Trigonal CdZn5Se3S3 from first principles

This crystal was derived from CdZn5S6 (R3; itself made from ZnS by substitution) by making a 1 + 1 superlattice of S and Se (0001) planes.

Method
We optimised the atoms and lattice with plane-wave r2SCAN in VASP, keeping the symmetry. We then ran the hybrid HSE06 (VASP) on the result. For comparison we relaxed it with PBEsol (GPAW).

Computing times, on virtual CPUs of a shared AMD EPYC server
Method | k-points | One run
r2SCAN (VASP) | 4×4×4 | not given
r2SCAN (GPAW) | 4×4×4 | 6.7 min on 4 CPUs
PBEsol (GPAW) | 4×4×4 | 92 s on 6 CPUs
TASK (GPAW) | 4×4×4 | 5.9 min on 2 CPUs
GLLB-SC (GPAW) | 4×4×4 | 1.8 min on 2 CPUs
CAM-B3LYP (VASP) | 2×2×2 | not given
HSE06 (VASP) | 2×2×2 | not given
One run is the wall time to compute the 12-atom cell from scratch, at fixed geometry with those k-points, plus any analysis of its bands, orbitals and charges, which differs between methods.

The formation energy's elemental references include the S8 molecule.

Structure
The crystal is trigonal, R3 (No. 146, hexagonal axes), with a = 6.852 Å, c = 19.512 Å. Its sites are Se 9b (0.6473, 0.0035, 0.1222); S 3a (0, 0, 0.2982), 3a (0, 0, 0.9608), 3a (0, 0, 0.6229); Zn 9b (0.3327, 0.3372, 0.3297), 3a (0, 0, 0.8407), 3a (0, 0, 0.5027); Cd 3a (0, 0, 0.1690).

Properties
Property | r2SCAN | HSE06 | PBEsol
Band gap (eV) | 1.75 | 2.34 | 1.15
Formation energy (eV/atom) | −0.858 | n/a | −0.695
Volume per atom (Å³) | 22.04 | n/a | 21.60
Harmonic-mean electron mass (m_e) | 0.162 | n/a | 0.127
Harmonic-mean hole mass (m_e) | 0.37 | n/a | 0.30

In r2SCAN the gap is direct; the valence edge is mainly Se p; the conduction edge is mainly Zn s and S s. CAM-B3LYP typically makes a semiconductor's gap 2.5 eV too wide. The hybrid CAM-B3LYP in the program VASP disagrees on the band gap, giving 5.00 eV.

Stability
At 0 K, the machine-learned potential PET-OMAD-S finds no imaginary vibration in a supercell of 48 atoms.